Crystal record: HfRuN2 (P-3m1)

This crystal was built from HfMoN2 (P-3m1; itself made from MoN by substitution) by replacing Mo by Ru.

How was it computed?
The geometry is from PBE (GPAW, 850 eV cutoff) under symmetry constraints. Single-point runs followed with r2SCAN (VASP). Values from the machine-learned potential PET-OMat-S follow a separate relaxation.

Computing times, on virtual CPUs of a shared server
Method | k-points | One run
PBE (GPAW) | 15×15×7 | 3.5 min on 2 CPUs
r2SCAN (VASP) | 15×15×7 | not given
PET-OMat-S | n/a | under 1 s on 1 CPU
One run is the wall time to compute the 4-atom cell from scratch, at fixed geometry with those k-points, plus any analysis of its bands, orbitals and charges, which differs between methods.

A machine-learned potential finds that this structure, once disturbed, distorts and gains at least 77 meV per atom. The Fermi velocity is from interpolated bands, which at times puts it 10 to 20% too low. The density of states is a broadened average over interpolated bands, and can be 20% or more from the value at the Fermi level itself.

Where are the atoms?
The crystal is trigonal (P-3m1). Its primitive cell in POSCAR format:
HfRuN2
1.0
3.058 0 0
-1.529 2.6483 0
0 0 5.4676
N Ru Hf
2 1 1
Direct
0.6667 0.3333 0.2588
0.3333 0.6667 0.7412
0 0 0.5
0 0 0

What does the calculation predict?
Property | PBE | PET-OMat-S | r2SCAN
Formation energy (eV/atom) | −0.331 | −0.489 | n/a
Volume per atom (Å³) | 11.07 | 11.19 | n/a
Bulk modulus (GPa) | n/a | 233 | n/a
Density of states at E_F (states/eV per atom) | 0.72 | n/a | 0.53
Mean Fermi velocity (10⁵ m/s) | 2.0 | n/a | 2.0

It has no band gap in PBE, and the states at the Fermi level are mainly Ru d. In VASP, PBE gives a formation energy of −0.391 eV/atom.

What is known of its stability?
At 0 K, PET-OMat-S finds it unstable, with imaginary vibration at the zone centre (down to 364i cm⁻¹).